Crystal record: CuIn2S4 (P63mc)

CuIn2S4 was built from ZnIn2S4 (P63mc) by replacing Zn by Cu.

VASP relaxed the cell in rev-vdW-DF2, with PBE PAW potentials (S, Cu, In_d), a 500 eV cutoff, Gaussian smearing of 0.1 eV. That geometry also served for r2SCAN+rVV10 (VASP).

Computing times, on virtual CPUs of a shared Intel Xeon server
Method | k-points | One run
rev-vdW-DF2 (VASP) | 9×9×1 | 3.8 min on 16 CPUs
r2SCAN+rVV10 (VASP) | 9×9×1 | 72 min on 4 CPUs
One run is the wall time to compute the 14-atom cell from scratch, at fixed geometry with those k-points, plus any analysis of its bands, orbitals and charges, which differs between methods.

The formation energy's elemental references include the S8 molecule. The density of states is a broadened average over interpolated bands, and can be 20% or more from the value at the Fermi level itself. The spins were started parallel, and another order may lie lower.

The crystal is hexagonal (P63mc). Its primitive cell in extended XYZ format, in Å:
14
Lattice="1.9172 -3.3207 0 -3.8344 0 0 0 0 -24.5758" pbc="T T T"
S 0 -2.214 -13.956
S -1.917 -1.107 -1.668
S -1.917 -1.107 -19.783
S 0 0 -16.912
S 0 0 -11.103
S 0 -2.214 -7.495
S 0 0 -4.624
S 0 0 -23.391
Cu 0 0 -14.505
Cu 0 0 -2.217
In -1.917 -1.107 -22.243
In 0 -2.214 -9.955
In 0 -2.214 -18.222
In -1.917 -1.107 -5.934

Formation energy (eV/atom): rev-vdW-DF2 gives −0.465
Spin moment per atom (μB): rev-vdW-DF2 gives 0.02, r2SCAN+rVV10 gives 0.05
Volume per atom (Å³): rev-vdW-DF2 gives 22.35
Density of states within 0.4 eV of E_F (states/eV per atom): rev-vdW-DF2 gives 0.48, r2SCAN+rVV10 gives 0.41

It has no band gap in rev-vdW-DF2, and the states at the Fermi level are mainly S p and Cu d. Local-orbital vdW-DF in the program SIESTA disagrees on the volume per atom, giving 24.55 Å³.